ScIn3Al3N7 (Cm)

This crystal was modelled from ScGa3Al3N7 (Cm; itself made from AlN by substitution) by replacing Ga by In.

Method
We optimised the atoms and lattice with plane-wave r2SCAN in VASP, keeping the symmetry. We then ran the hybrid HSE06 (VASP) on the result. For comparison we relaxed it with PBEsol (Quantum ESPRESSO).

Computing times, on virtual CPUs of a shared Intel Xeon server
Method | k-points | One run
r2SCAN (VASP) | 9×9×3 | not given
PBEsol (Quantum ESPRESSO) | 9×9×3 | 6.1 min on 8 CPUs
MS0 (VASP) | 9×9×3 | not given
HSE06 (VASP) | 5×5×2 | not given
One run is the wall time to compute the 14-atom cell from scratch, at fixed geometry with those k-points, plus any analysis of its bands, orbitals and charges, which differs between methods.

Structure
The crystal is monoclinic (Cm). Its primitive cell in extended XYZ format, in Å:
14
Lattice="-1.6548 -5.5754 0.0186 1.6548 -5.5754 0.0186 0 0.9305 9.8583" pbc="T T T"
N 0 -5.09 1.409
N 0 -0.217 3.927
N 0 -6.29 6.62
N 0 -1.136 9.246
N 0 -7.946 2.4
N 0 -2.95 5.306
N 0 -9.021 8.25
Al 0 -6.153 2.965
Al 0 -1.103 5.631
Al 0 -7.139 8.35
Sc 0 -3.001 1.32
In 0 -0.03 0.113
In 0 -9.192 4.168
In 0 -4.145 7.071

Sc has 4 N at 2.06 to 2.15 Å; Al has 4 N at 1.88 to 1.96 Å; In has 4 N at 2.13 to 2.19 Å.

Properties
Property | r2SCAN | HSE06 | PBEsol
Band gap (eV) | 1.63 | 2.32 | 1.21
Formation energy (eV/atom) | −0.968 | n/a | −0.841
Volume per atom (Å³) | 13.00 | n/a | 12.90
Harmonic-mean electron mass (m_e) | 0.239 | n/a | n/a
Harmonic-mean hole mass (m_e) | 0.97 | n/a | n/a

In r2SCAN the gap is indirect; the valence edge is mainly N p; the conduction edge is mainly N s and In s.

Stability
At 0 K, the machine-learned potential MACE-MPA-0 finds no imaginary vibration in a supercell of 56 atoms.